Relaxed structures: TiPtGe

Films of TiPtGe with (110) faces were cut to different thicknesses. Each has the bulk's composition, and bare surfaces. Indices refer to the conventional cell of the ordered crystal (F-43m). The in-plane lattice was held at the bulk's, and all atoms relaxed.

The (110) surface of TiPtGe (F-43m), 4.2 Å film, relaxed in PBEsol:
6
Lattice="5.9197 0 0 0 4.1859 0 0 0 15.0929" pbc="T T F"
Ge 0.061 2.093 6.417
Pt 4.421 0 6.518
Ti 2.918 2.093 6.678
Ti 5.877 0 8.415
Pt 1.461 2.093 8.575
Ge 3.021 0 8.676

The (110) surface of TiPtGe (F-43m), 6.3 Å film, relaxed in PBEsol:
9
Lattice="5.9197 0 0 0 4.1859 0 0 0 17.1858" pbc="T T F"
Ge 0.001 2.093 6.444
Ti 2.947 2.093 6.523
Pt 4.417 0 6.625
Ti 0.039 0 8.593
Ge 2.927 0 8.593
Pt 1.541 2.093 8.593
Pt 4.417 0 10.561
Ge 0.001 2.093 10.742
Ti 2.947 2.093 10.663

The (110) surface of TiPtGe (F-43m), 8.4 Å film, relaxed in PBEsol:
12
Lattice="5.9197 0 0 0 4.1859 0 0 0 19.2787" pbc="T T F"
Ti 2.946 2.093 6.54
Ge 5.882 2.093 6.486
Pt 4.41 0 6.62
Ti 0.04 0 8.568
Ge 2.957 0 8.619
Pt 1.523 2.093 8.598
Pt 4.483 0 10.68
Ti 3 2.093 10.71
Ge 5.917 2.093 10.66
Ti 5.906 0 12.738
Pt 1.45 2.093 12.659
Ge 2.922 0 12.793

The (110) surface of TiPtGe (F-43m), 10.5 Å film, relaxed in PBEsol:
15
Lattice="5.9197 0 0 0 4.1859 0 0 0 21.3716" pbc="T T F"
Ti 2.942 2.093 6.532
Ge 5.871 2.093 6.495
Pt 4.405 0 6.619
Ti 0.034 0 8.578
Ge 2.954 0 8.616
Pt 1.523 2.093 8.597
Pt 4.451 0 10.686
Ge 0.014 2.093 10.686
Ti 2.993 2.093 10.686
Ti 0.034 0 12.794
Ge 2.954 0 12.756
Pt 1.523 2.093 12.775
Pt 4.405 0 14.752
Ti 2.942 2.093 14.84
Ge 5.871 2.093 14.877
